Relaxed structures: Sc2InN

In Sc2InN, a fraction x of the N atoms was replaced by P. Every composition used one cell of 12 atoms with 3 of these sites, and the atoms and the lattice relaxed.

Sc2InN (C2/m), relaxed in r2SCAN (our DFT code):
{"group": "C2/m", "cell": {"a": 5.663, "b": 3.271, "c": 7.629, "beta": 104.29}, "sites": [["In", "2a", 0, 0, 0], ["N", "2d", 0, 0.5, 0.5], ["Sc", "4i", 0.2208, 0, 0.6626]]}

Sc2InN (C2/m), relaxed in PBEsol (our DFT code):
{"group": "C2/m", "cell": {"a": 5.606, "b": 3.237, "c": 7.594, "beta": 104.21}, "sites": [["In", "2a", 0, 0, 0], ["N", "2d", 0, 0.5, 0.5], ["Sc", "4i", 0.2205, 0, 0.6619]]}

Sc2InN (C2/m), relaxed in SOGGA11 (VASP):
{"group": "C2/m", "cell": {"a": 5.712, "b": 3.299, "c": 7.784, "beta": 104.14}, "sites": [["In", "2a", 0, 0, 0], ["N", "2d", 0, 0.5, 0.5], ["Sc", "4i", 0.2195, 0, 0.6586]]}

Sc2InN (C2/m), relaxed in r2SCAN+D3(BJ) (our DFT code):
{"group": "C2/m", "cell": {"a": 5.634, "b": 3.253, "c": 7.587, "beta": 104.32}, "sites": [["In", "2a", 0, 0, 0], ["N", "2d", 0, 0.5, 0.5], ["Sc", "4i", 0.2211, 0, 0.6635]]}

Sc2InN (C2/m), relaxed in HISS (our DFT code):
{"group": "C2/m", "cell": {"a": 5.651, "b": 3.261, "c": 7.589, "beta": 104.31}, "sites": [["In", "2a", 0, 0, 0], ["N", "2d", 0, 0.5, 0.5], ["Sc", "4i", 0.221, 0, 0.6635]]}

Sc2InN (C2/m), relaxed in HSE06 (our DFT code):
{"group": "C2/m", "cell": {"a": 5.655, "b": 3.267, "c": 7.622, "beta": 104.27}, "sites": [["In", "2a", 0, 0, 0], ["N", "2d", 0, 0.5, 0.5], ["Sc", "4i", 0.2207, 0, 0.6626]]}

Sc6In3PN2 (C2/m), relaxed in PBEsol (our DFT code):
{"group": "C2/m", "cell": {"a": 5.81, "b": 10.077, "c": 7.691, "beta": 104.67}, "sites": [["In", "2b", 0, 0.5, 0], ["In", "4g", 0, 0.1603, 0], ["N", "4h", 0, 0.3328, 0.5], ["P", "2c", 0, 0, 0.5], ["Sc", "4i", 0.1906, 0.5, 0.669], ["Sc", "8j", 0.2399, 0.1829, 0.6695]]}

Sc6In3PN2 (C2/m), relaxed in SOGGA11 (VASP):
{"group": "C2/m", "cell": {"a": 5.942, "b": 10.301, "c": 7.893, "beta": 104.59}, "sites": [["In", "2b", 0, 0.5, 0], ["In", "4g", 0, 0.161, 0], ["N", "4h", 0, 0.3329, 0.5], ["P", "2c", 0, 0, 0.5], ["Sc", "4i", 0.1893, 0.5, 0.6666], ["Sc", "8j", 0.2391, 0.1832, 0.6667]]}

Sc6In3PN2 (C2/m), relaxed in r2SCAN+D3(BJ) (our DFT code):
{"group": "C2/m", "cell": {"a": 5.838, "b": 10.125, "c": 7.698, "beta": 104.77}, "sites": [["In", "2b", 0, 0.5, 0], ["In", "4g", 0, 0.1601, 0], ["N", "4h", 0, 0.3328, 0.5], ["P", "2c", 0, 0, 0.5], ["Sc", "4i", 0.1918, 0.5, 0.6703], ["Sc", "8j", 0.2402, 0.1826, 0.6709]]}

Sc6In3PN2 (C2/m), relaxed in HISS (our DFT code):
{"group": "C2/m", "cell": {"a": 5.856, "b": 10.149, "c": 7.717, "beta": 104.69}, "sites": [["In", "2b", 0, 0.5, 0], ["In", "4g", 0, 0.1604, 0], ["N", "4h", 0, 0.3328, 0.5], ["P", "2c", 0, 0, 0.5], ["Sc", "4i", 0.1922, 0.5, 0.6699], ["Sc", "8j", 0.2393, 0.1823, 0.6702]]}

Sc6In3PN2 (C2/m), relaxed in HSE06 (our DFT code):
{"group": "C2/m", "cell": {"a": 5.862, "b": 10.162, "c": 7.744, "beta": 104.64}, "sites": [["In", "2b", 0, 0.5, 0], ["In", "4g", 0, 0.1609, 0], ["N", "4h", 0, 0.3328, 0.5], ["P", "2c", 0, 0, 0.5], ["Sc", "4i", 0.1915, 0.5, 0.6692], ["Sc", "8j", 0.2391, 0.1824, 0.6694]]}

Sc6In3P2N (C2/m), relaxed in PBEsol (our DFT code):
{"group": "C2/m", "cell": {"a": 6.053, "b": 10.475, "c": 7.744, "beta": 105.17}, "sites": [["In", "2a", 0, 0, 0], ["In", "4g", 0, 0.3248, 0], ["N", "2d", 0, 0.5, 0.5], ["P", "4h", 0, 0.1659, 0.5], ["Sc", "4i", 0.2409, 0.5, 0.3186], ["Sc", "8j", 0.2113, 0.3485, 0.6795]]}

Sc6In3P2N (C2/m), relaxed in SOGGA11 (VASP):
{"group": "C2/m", "cell": {"a": 6.21, "b": 10.749, "c": 7.963, "beta": 105.13}, "sites": [["In", "2a", 0, 0, 0], ["In", "4g", 0, 0.3268, 0], ["N", "2d", 0, 0.5, 0.5], ["P", "4h", 0, 0.1662, 0.5], ["Sc", "4i", 0.241, 0.5, 0.3226], ["Sc", "8j", 0.2101, 0.349, 0.6773]]}

Sc6In3P2N (C2/m), relaxed in r2SCAN+D3(BJ) (our DFT code):
{"group": "C2/m", "cell": {"a": 6.087, "b": 10.535, "c": 7.75, "beta": 105.27}, "sites": [["In", "2a", 0, 0, 0], ["In", "4g", 0, 0.3243, 0], ["N", "2d", 0, 0.5, 0.5], ["P", "4h", 0, 0.1659, 0.5], ["Sc", "4i", 0.2407, 0.5, 0.3167], ["Sc", "8j", 0.212, 0.3484, 0.6809]]}

Sc2InP (C2/m), relaxed in r2SCAN (our DFT code):
{"group": "C2/m", "cell": {"a": 6.322, "b": 3.649, "c": 7.9, "beta": 105.47}, "sites": [["In", "2a", 0, 0, 0], ["P", "2d", 0, 0.5, 0.5], ["Sc", "4i", 0.2319, 0, 0.6957]]}

Sc2InP (C2/m), relaxed in PBEsol (our DFT code):
{"group": "C2/m", "cell": {"a": 6.226, "b": 3.597, "c": 7.86, "beta": 105.38}, "sites": [["In", "2a", 0, 0, 0], ["P", "2d", 0, 0.5, 0.5], ["Sc", "4i", 0.232, 0, 0.6952]]}

Sc2InP (C2/m), relaxed in SOGGA11 (VASP):
{"group": "C2/m", "cell": {"a": 6.416, "b": 3.703, "c": 8.081, "beta": 105.35}, "sites": [["In", "2a", 0, 0, 0], ["P", "2d", 0, 0.5, 0.5], ["Sc", "4i", 0.2309, 0, 0.6926]]}

Sc2InP (C2/m), relaxed in r2SCAN+D3(BJ) (our DFT code):
{"group": "C2/m", "cell": {"a": 6.274, "b": 3.626, "c": 7.856, "beta": 105.51}, "sites": [["In", "2a", 0, 0, 0], ["P", "2d", 0, 0.5, 0.5], ["Sc", "4i", 0.2324, 0, 0.6968]]}

Sc2InP (C2/m), relaxed in HISS (our DFT code):
{"group": "C2/m", "cell": {"a": 6.299, "b": 3.633, "c": 7.912, "beta": 105.34}, "sites": [["In", "2a", 0, 0, 0], ["P", "2d", 0, 0.5, 0.5], ["Sc", "4i", 0.2317, 0, 0.6953]]}

Sc2InP (C2/m), relaxed in HSE06 (our DFT code):
{"group": "C2/m", "cell": {"a": 6.3, "b": 3.634, "c": 7.934, "beta": 105.3}, "sites": [["In", "2a", 0, 0, 0], ["P", "2d", 0, 0.5, 0.5], ["Sc", "4i", 0.2315, 0, 0.6947]]}
